Relaxed structures: LaSi

Films of LaSi with (001) faces were cut to different thicknesses. Each has the bulk's composition, and bare surfaces. The in-plane lattice was held at the bulk's, and all atoms relaxed.

The (001) surface of LaSi (Pnma), 6.0 Å film, relaxed in r2SCAN (VASP):
8
Lattice="8.4916 0 0 0 4.0094 0 0 0 17.392" pbc="T T F"
La 2.406 3.007 6.491
Si 0.357 1.002 7.018
La 5.915 1.002 7.551
Si 8.306 3.007 8.363
Si 4.06 3.007 9.029
La 1.669 1.002 9.841
Si 4.602 1.002 10.374
La 6.652 3.007 10.901

The (001) surface of LaSi (Pnma), 6.0 Å film, relaxed in PBEsol (VASP):
8
Lattice="8.3558 0 0 0 3.9615 0 0 0 17.392" pbc="T T F"
La 2.401 2.971 6.529
Si 0.345 0.99 6.98
La 5.801 0.99 7.59
Si 8.165 2.971 8.344
Si 3.987 2.971 9.048
La 1.623 0.99 9.802
Si 4.523 0.99 10.412
La 6.579 2.971 10.863

The (001) surface of LaSi (Pnma), 9.0 Å film, relaxed in r2SCAN (VASP):
12
Lattice="8.4916 0 0 0 4.0094 0 0 0 20.3833" pbc="T T F"
La 2.397 3.007 6.447
Si 0.204 1.002 6.665
La 5.768 1.002 7.781
Si 8.222 3.007 8.012
Si 3.968 3.007 9.465
La 1.553 1.002 9.558
La 6.939 3.007 10.825
Si 4.524 1.002 10.918
Si 0.27 1.002 12.371
La 2.724 3.007 12.602
Si 8.288 3.007 13.718
La 6.095 1.002 13.936

The (001) surface of LaSi (Pnma), 9.0 Å film, relaxed in PBEsol (VASP):
12
Lattice="8.3558 0 0 0 3.9615 0 0 0 20.3833" pbc="T T F"
La 2.426 2.971 6.548
Si 0.225 0.99 6.671
La 5.684 0.99 7.826
Si 8.1 2.971 8.034
Si 3.899 2.971 9.465
La 1.522 0.99 9.571
La 6.834 2.971 10.812
Si 4.457 0.99 10.919
Si 0.256 0.99 12.35
La 2.671 2.971 12.558
Si 8.131 2.971 13.712
La 5.93 0.99 13.835

The (001) surface of LaSi (Pnma), 12.0 Å film, relaxed in r2SCAN (VASP):
16
Lattice="8.4916 0 0 0 4.0094 0 0 0 23.3746" pbc="T T F"
La 2.436 3.007 6.444
Si 0.26 1.002 6.713
La 5.833 1.002 7.711
Si 8.248 3.007 8.068
Si 4.024 3.007 9.325
La 1.57 1.002 9.583
Si 4.59 1.002 10.74
La 7.006 3.007 10.907
La 2.761 3.007 12.467
Si 0.344 1.002 12.635
La 5.816 1.002 13.792
Si 8.27 3.007 14.049
Si 4.002 3.007 15.307
La 1.587 1.002 15.664
Si 4.505 1.002 16.661
La 6.682 3.007 16.93

The (001) surface of LaSi (Pnma), 12.0 Å film, relaxed in PBEsol (VASP):
16
Lattice="8.3558 0 0 0 3.9615 0 0 0 23.3746" pbc="T T F"
La 2.444 2.971 6.56
Si 0.26 0.99 6.744
La 5.728 0.99 7.766
Si 8.109 2.971 8.118
Si 3.953 2.971 9.345
La 1.524 0.99 9.618
Si 4.516 0.99 10.75
La 6.888 2.971 10.929
La 2.711 2.971 12.445
Si 0.338 0.99 12.625
La 5.702 0.99 13.757
Si 8.131 2.971 14.029
Si 3.931 2.971 15.257
La 1.55 0.99 15.608
Si 4.438 0.99 16.63
La 6.622 2.971 16.814
